Relaxed structures: BaLaGe2

In BaLaGe2, every La atom was replaced by Y, Ce, Sm or Gd. Each began in the structure of BaLaGe2, and the atoms and the lattice relaxed within its symmetry.

BaLaGe2 (Cmcm), relaxed in PBEsol:
{"group": "Cmcm", "cell": {"a": 4.601, "b": 14.784, "c": 6.802}, "sites": [["Ba", "4c", 0, 0.2243, 0.75], ["Ge", "8f", 0, 0.4163, 0.059], ["La", "4c", 0, 0.0454, 0.25]]}

BaYGe2 (Cmcm), relaxed in r2SCAN:
{"group": "Cmcm", "cell": {"a": 4.466, "b": 15.175, "c": 6.587}, "sites": [["Ba", "4c", 0, 0.2246, 0.75], ["Ge", "8f", 0, 0.4179, 0.0541], ["Y", "4c", 0, 0.0388, 0.25]]}

BaCeGe2 (Cmcm), spin-polarized, relaxed in r2SCAN (doubtful):
{"group": "Cmcm", "cell": {"a": 4.648, "b": 15.065, "c": 6.77}, "sites": [["Ba", "4c", 0, 0.2236, 0.75], ["Ce", "4c", 0, 0.0415, 0.25], ["Ge", "8f", 0, 0.4184, 0.0569]]}

BaSmGe2 (Cmcm), spin-polarized, relaxed in r2SCAN:
{"group": "Cmcm", "cell": {"a": 4.694, "b": 14.895, "c": 6.83}, "sites": [["Ba", "4c", 0, 0.2248, 0.75], ["Ge", "8f", 0, 0.4173, 0.0604], ["Sm", "4c", 0, 0.0412, 0.25]]}

BaGdGe2 (Cmcm), spin-polarized, relaxed in r2SCAN:
{"group": "Cmcm", "cell": {"a": 4.535, "b": 15.141, "c": 6.641}, "sites": [["Ba", "4c", 0, 0.2236, 0.75], ["Gd", "4c", 0, 0.0415, 0.25], ["Ge", "8f", 0, 0.4193, 0.0565]]}
